Relaxed structures: TaWSi4

Films of TaWSi4 with (010) faces were cut to different thicknesses. Each has the bulk's composition, and bare surfaces. Indices refer to the conventional cell of the ordered crystal (Cmmm). On the tetragonal axes of the simpler crystal in which Ta and W aren't told apart, (010) is of the type {001}. The in-plane lattice was held at the bulk's, and all atoms relaxed.

The (010) surface of TaWSi4 (Cmmm), 12.0 Å film, relaxed in PBEsol:
18
Lattice="4.5682 0 0 0 4.5678 0 0 0 23.6323" pbc="T T F"
Si 0 0 6.638
Si 2.284 2.284 6.639
Ta 2.284 0 7.735
W 0 2.284 7.948
Si 0 0 9.181
Si 2.284 2.284 9.183
Si 2.284 0 10.485
Si 0 2.284 10.49
W 0 0 11.816
Ta 2.284 2.284 11.816
Si 2.284 0 13.147
Si 0 2.284 13.143
Si 2.284 2.284 14.449
Si 0 0 14.452
W 0 2.284 15.684
Ta 2.284 0 15.897
Si 0 0 16.995
Si 2.284 2.284 16.993
